Relaxed structures: ZnS

Films of ZnS with (110) faces were cut to different thicknesses. Each has the bulk's composition, and bare surfaces. The in-plane lattice was held at the bulk's, and all atoms relaxed.

The (110) surface of ZnS (F-43m), 5.7 Å film, relaxed in PBEsol (VASP):
6
Lattice="5.3588 0 0 0 3.7893 0 0 0 16.7884" pbc="T T F"
S 3.987 0 6.373
Zn 2.892 1.895 6.878
Zn 5.159 0 8.394
S 1.178 1.895 8.394
Zn 2.892 1.895 9.91
S 3.987 0 10.415

The (110) surface of ZnS (F-43m), 9.5 Å film, relaxed in PBEsol (VASP):
10
Lattice="5.3588 0 0 0 3.7893 0 0 0 20.5768" pbc="T T F"
S 4.025 0 6.361
Zn 2.965 1.895 6.932
Zn 5.246 0 8.318
S 1.238 1.895 8.402
S 3.954 0 10.288
Zn 2.592 1.895 10.288
S 1.238 1.895 12.175
Zn 5.246 0 12.259
Zn 2.965 1.895 13.644
S 4.025 0 14.216

The (110) surface of ZnS (F-43m), 13.3 Å film, relaxed in PBEsol (VASP):
14
Lattice="5.3588 0 0 0 3.7893 0 0 0 24.3652" pbc="T T F"
S 4.045 0 6.35
Zn 2.988 1.895 6.929
Zn 5.277 0 8.298
S 1.266 1.895 8.407
S 3.971 0 10.264
Zn 2.62 1.895 10.307
Zn 5.285 0 12.183
S 1.272 1.895 12.183
S 3.971 0 14.101
Zn 2.62 1.895 14.058
S 1.266 1.895 15.959
Zn 5.277 0 16.068
Zn 2.988 1.895 17.436
S 4.045 0 18.015

The (110) surface of ZnS (F-43m), 17.0 Å film, relaxed in PBEsol (VASP):
18
Lattice="5.3588 0 0 0 3.7893 0 0 0 28.1536" pbc="T T F"
S 4.058 0 6.35
Zn 3.002 1.895 6.935
Zn 5.293 0 8.295
S 1.28 1.895 8.41
S 3.983 0 10.259
Zn 2.633 1.895 10.313
Zn 5.304 0 12.168
S 1.287 1.895 12.189
S 3.974 0 14.077
Zn 2.634 1.895 14.077
Zn 5.304 0 15.986
S 1.287 1.895 15.964
Zn 2.633 1.895 17.84
S 3.983 0 17.895
S 1.28 1.895 19.743
Zn 5.293 0 19.859
Zn 3.002 1.895 21.219
S 4.058 0 21.804
